Ta3Nb2N5 (Amm2)

The starting structure is that of TaN (P-6m2), with 2/5 of the Ta replaced by Nb in one ordered arrangement.

Method
r2SCAN: meta-GGA DFT (our DFT code), gave the structure
PET-OMAD-S: machine-learned potential, relaxed for itself

Computing times, on virtual CPUs of a shared Intel Xeon (Granite Rapids) server
Method | k-points | One run
r2SCAN (our DFT code) | 10×10×10 | 5.7 min on 2 CPUs
r2SCAN (VASP) | 10×10×10 | not given
r2SCAN (our DFT code, second run) | 10×10×10 | 3.8 min on 1 CPU
PET-OMAD-S | n/a | under 1 s on 1 CPU
One run is the wall time to compute the 10-atom cell from scratch, at fixed geometry with those k-points, plus any analysis of its bands, orbitals and charges, which differs between methods.

The density of states is a broadened average over interpolated bands, and can be 20% or more from the value at the Fermi level itself. The k-mesh alone can make changes of about 3% in the density of states, so its trend here is hardly resolved.

Structure
Orthorhombic, Amm2 (No. 38), with a = 2.881 Å, b = 2.943 Å, c = 25.499 Å
N 2a (0, 0, 0.4667), 2a (0, 0, 0.8677), 2a (0, 0, 0.2658), 2a (0, 0, 0.6675), 2a (0, 0, 0.0657)
Nb 2b (1/2, 0, 0.7998), 2b (1/2, 0, 0.5997)
Ta 2b (1/2, 0, 0.0001), 2b (1/2, 0, 0.4002), 2b (1/2, 0, 0.2002)

Stability
At 0 K, PET-OMAD-S finds no imaginary vibration in a supercell of 40 atoms.

Properties
Method | Formation energy (eV/atom) | Volume per atom (Å³) | Bulk modulus (GPa) | Density of states at E_F (states/eV per atom)
r2SCAN | −1.337 | 10.81 | n/a | 0.04
PET-OMAD-S | −1.359 | 10.65 | 308 | n/a

It has no band gap in r2SCAN, and the states at the Fermi level are mainly Ta d and Nb d.